Relaxed structures: TiSn4S5Se5

Sheets with different numbers of (001) layers were taken from layered TiSn4S5Se5, stacked as in the bulk. Indices refer to the conventional cell of the ordered crystal (Cm). Each sheet stands free in vacuum, and its atoms and in-plane lattice relaxed.

TiSn4S5Se5 (Cm), relaxed in rVV10 (our DFT code):
{"group": "Cm", "cell": {"a": 32.877, "b": 3.793, "c": 5.968, "beta": 90.05}, "sites": [["S", "2a", 0.0348, 0.5, 0.2623], ["S", "2a", 0.069, 0, 0.7651], ["S", "2a", 0.169, 0.5, 0.7541], ["S", "2a", 0.2628, 0, 0.7486], ["S", "2a", 0.3323, 0, 0.2493], ["Se", "2a", 0.14, 0, 0.2594], ["Se", "2a", 0.2282, 0.5, 0.2401], ["Se", "2a", 0.3627, 0.5, 0.7264], ["Se", "2a", 0.4323, 0.5, 0.2749], ["Se", "2a", 0.4686, 0, 0.7351], ["Sn", "2a", 0.0024, 0, 0.0134], ["Sn", "2a", 0.1013, 0.5, 0.0165], ["Sn", "2a", 0.297, 0.5, 0.0149], ["Sn", "2a", 0.3984, 0, 0.9974], ["Ti", "2a", 0.2012, 0, 0.9426]]}

TiSn4S5Se5 (Cm), relaxed in r2SCAN+rVV10 (our DFT code):
{"group": "Cm", "cell": {"a": 32.155, "b": 3.704, "c": 6.09, "beta": 90.48}, "sites": [["S", "2a", 0.0343, 0.5, 0.2487], ["S", "2a", 0.069, 0, 0.7734], ["S", "2a", 0.1685, 0.5, 0.7713], ["S", "2a", 0.2629, 0, 0.76], ["S", "2a", 0.3327, 0, 0.2328], ["Se", "2a", 0.1386, 0, 0.2579], ["Se", "2a", 0.23, 0.5, 0.2414], ["Se", "2a", 0.3632, 0.5, 0.7311], ["Se", "2a", 0.4326, 0.5, 0.2572], ["Se", "2a", 0.4684, 0, 0.74], ["Sn", "2a", 0.002, 0, 0.0074], ["Sn", "2a", 0.1011, 0.5, 0.0166], ["Sn", "2a", 0.2973, 0.5, 0.0048], ["Sn", "2a", 0.3987, 0, 0.991], ["Ti", "2a", 0.2007, 0, 0.9665]]}

TiSn4S5Se5 (Cm), relaxed in LDA (CP2K):
{"group": "Cm", "cell": {"a": 31.874, "b": 3.674, "c": 5.773, "beta": 90.55}, "sites": [["S", "2a", 0.035, 0.5, 0.2661], ["S", "2a", 0.0689, 0, 0.7633], ["S", "2a", 0.169, 0.5, 0.7552], ["S", "2a", 0.2624, 0, 0.744], ["S", "2a", 0.3324, 0, 0.2459], ["Se", "2a", 0.14, 0, 0.2669], ["Se", "2a", 0.2292, 0.5, 0.2498], ["Se", "2a", 0.3626, 0.5, 0.7185], ["Se", "2a", 0.4323, 0.5, 0.2725], ["Se", "2a", 0.4687, 0, 0.731], ["Sn", "2a", 0.0022, 0, 0.0133], ["Sn", "2a", 0.1015, 0.5, 0.0185], ["Sn", "2a", 0.2966, 0.5, 0.0079], ["Sn", "2a", 0.3984, 0, 0.9907], ["Ti", "2a", 0.2009, 0, 0.9563]]}

A sheet of TiSn4S5Se5 (Cm), 1 layer, relaxed in r2SCAN+D3(BJ) (our DFT code):
15
Lattice="16.1611 0.0002 0 -0.4243 3.6786 0 0 0 16.2754" pbc="T T F"
Se 14.942 1.723 6.523
Se 11.393 3.178 6.501
S 8.406 0.97 6.688
S 2.222 0.256 6.761
S 5.165 2.46 6.753
Ti 6.401 0.738 7.927
Sn 12.725 1.468 8.086
Sn 0.052 0.006 8.153
Sn 9.283 2.934 8.178
Sn 3.004 2.21 8.253
S 10.614 1.224 9.561
S 0.845 1.961 9.632
Se 7.113 2.684 9.603
Se 4.405 0.508 9.717
Se 13.586 3.431 9.701

A sheet of TiSn4S5Se5 (Cm), 1 layer, relaxed in rVV10 (our DFT code):
15
Lattice="16.4497 -0.0043 0 -0.4329 3.7532 0 0 0 16.2754" pbc="T T F"
Se 15.185 1.751 6.525
Se 11.575 3.237 6.54
S 5.255 2.508 6.636
S 2.24 0.258 6.722
S 8.568 0.988 6.658
Ti 6.522 0.752 7.751
Sn 0.058 0.007 8.181
Sn 12.948 1.493 8.162
Sn 3.064 2.255 8.229
Sn 9.445 2.991 8.266
Se 7.169 2.728 9.55
Se 4.552 0.525 9.672
S 10.804 1.246 9.67
S 0.886 2.004 9.673
Se 13.846 3.499 9.8

A sheet of TiSn4S5Se5 (Cm), 1 layer, relaxed in r2SCAN+rVV10 (our DFT code):
15
Lattice="16.1523 0.0004 0 -0.424 3.6763 0 0 0 16.2754" pbc="T T F"
Se 14.933 1.722 6.523
Se 11.388 3.176 6.5
S 8.403 0.969 6.688
S 2.219 0.256 6.76
S 5.162 2.458 6.752
Ti 6.397 0.738 7.929
Sn 12.719 1.467 8.085
Sn 0.051 0.006 8.153
Sn 9.279 2.933 8.177
Sn 3.001 2.209 8.252
S 10.61 1.224 9.562
S 0.844 1.96 9.633
Se 7.11 2.683 9.603
Se 4.403 0.508 9.717
Se 13.578 3.429 9.702

A sheet of TiSn4S5Se5 (Cm), 1 layer, relaxed in LDA (CP2K):
15
Lattice="15.9425 -0.0021 0 -0.4191 3.6335 0 0 0 16.2754" pbc="T T F"
Se 14.732 1.699 6.557
Se 11.225 3.136 6.553
S 8.311 0.959 6.683
S 5.087 2.428 6.684
S 2.179 0.251 6.765
Ti 6.314 0.728 7.812
Sn 12.552 1.448 8.124
Sn 0.049 0.006 8.18
Sn 2.969 2.183 8.249
Sn 9.149 2.896 8.235
Se 6.958 2.643 9.541
S 10.472 1.208 9.609
S 0.85 1.939 9.649
Se 4.409 0.509 9.661
Se 13.407 3.387 9.734

A sheet of TiSn4S5Se5 (Cm), 2 layers, relaxed in r2SCAN+D3(BJ) (our DFT code):
30
Lattice="16.1647 0.0006 0 -0.4243 3.6786 0 0 0 22.2389" pbc="T T F"
Se 14.98 1.728 6.443
Se 11.404 3.179 6.402
S 8.406 0.97 6.636
S 2.253 0.26 6.711
S 5.194 2.463 6.732
Ti 6.416 0.74 7.926
Sn 12.743 1.47 7.975
Sn 0.077 0.009 8.083
Sn 9.295 2.936 8.098
Sn 3.028 2.213 8.209
S 10.637 1.227 9.469
S 0.86 1.963 9.571
Se 7.151 2.689 9.576
Se 13.593 3.432 9.598
Se 4.414 0.509 9.687
Se 14.911 1.72 12.587
Se 11.373 3.175 12.556
S 8.394 0.968 12.697
S 5.145 2.457 12.742
S 2.174 0.251 12.769
Ti 6.387 0.737 13.914
Sn 12.698 1.465 14.15
Sn 0.027 0.003 14.206
Sn 2.979 2.207 14.243
Sn 9.258 2.932 14.209
S 10.578 1.22 15.605
Se 7.077 2.68 15.604
Se 4.386 0.506 15.7
S 0.84 1.961 15.664
Se 13.564 3.428 15.762

A sheet of TiSn4S5Se5 (Cm), 2 layers, relaxed in rVV10 (our DFT code):
30
Lattice="16.4962 -0.0028 0 -0.4338 3.7609 0 0 0 22.2389" pbc="T T F"
Se 15.256 1.76 6.523
Se 11.61 3.245 6.483
S 8.575 0.989 6.632
S 2.25 0.259 6.743
S 5.275 2.514 6.657
Ti 6.541 0.754 7.768
Sn 12.978 1.497 8.1
Sn 0.07 0.008 8.192
Sn 9.461 2.997 8.212
Sn 3.077 2.26 8.252
S 10.826 1.249 9.611
Se 7.214 2.738 9.551
Se 4.564 0.526 9.688
S 0.895 2.009 9.694
Se 13.857 3.504 9.76
Se 15.227 1.756 12.521
Se 11.588 3.242 12.511
S 8.57 0.988 12.617
S 5.274 2.514 12.617
S 2.233 0.258 12.686
Ti 6.545 0.755 13.739
Sn 12.969 1.496 14.138
Sn 0.054 0.006 14.176
Sn 3.066 2.259 14.187
Sn 9.457 2.996 14.234
Se 7.186 2.734 15.529
Se 4.55 0.525 15.634
S 10.819 1.248 15.638
S 0.892 2.008 15.653
Se 13.866 3.505 15.778

A sheet of TiSn4S5Se5 (Cm), 2 layers, relaxed in r2SCAN+rVV10 (our DFT code):
30
Lattice="16.1645 0.0007 0 -0.4243 3.6784 0 0 0 22.2389" pbc="T T F"
Se 14.978 1.728 6.439
Se 11.407 3.179 6.399
S 8.411 0.97 6.626
S 2.25 0.259 6.699
S 5.193 2.463 6.716
Ti 6.416 0.74 7.909
Sn 12.744 1.47 7.974
Sn 0.076 0.009 8.077
Sn 9.297 2.936 8.092
Sn 3.027 2.213 8.196
S 10.637 1.227 9.468
S 0.862 1.963 9.566
Se 7.147 2.688 9.564
Se 13.595 3.432 9.598
Se 4.416 0.509 9.674
Se 14.91 1.72 12.595
Se 11.374 3.176 12.564
S 8.395 0.968 12.704
S 5.144 2.457 12.746
S 2.172 0.251 12.774
Ti 6.386 0.737 13.921
Sn 0.025 0.003 14.216
Sn 12.698 1.465 14.159
Sn 2.978 2.207 14.25
Sn 9.258 2.931 14.218
S 10.578 1.22 15.616
Se 7.075 2.68 15.612
Se 4.386 0.506 15.707
S 0.84 1.961 15.674
Se 13.563 3.428 15.773

A sheet of TiSn4S5Se5 (Cm), 2 layers, relaxed in LDA (CP2K):
30
Lattice="15.9931 -0.0011 0 -0.4202 3.643 0 0 0 22.2389" pbc="T T F"
Se 11.287 3.148 6.603
Se 14.826 1.71 6.669
S 8.33 0.961 6.763
S 5.133 2.438 6.823
S 2.206 0.254 6.893
Ti 6.35 0.732 7.961
Sn 12.603 1.454 8.175
Sn 0.078 0.009 8.305
Sn 9.184 2.905 8.275
Sn 3.004 2.192 8.372
S 10.506 1.212 9.652
Se 7.03 2.657 9.659
Se 4.434 0.511 9.789
S 0.882 1.947 9.779
Se 13.439 3.396 9.806
Se 14.757 1.702 12.443
Se 11.223 3.14 12.413
S 8.295 0.957 12.529
S 2.154 0.248 12.615
S 5.101 2.434 12.556
Ti 6.326 0.73 13.7
Sn 12.557 1.448 13.99
Sn 0.027 0.003 14.064
Sn 2.955 2.187 14.091
Sn 9.141 2.9 14.091
Se 6.961 2.649 15.419
Se 4.385 0.506 15.511
S 10.469 1.207 15.463
S 0.841 1.943 15.516
Se 13.411 3.393 15.601
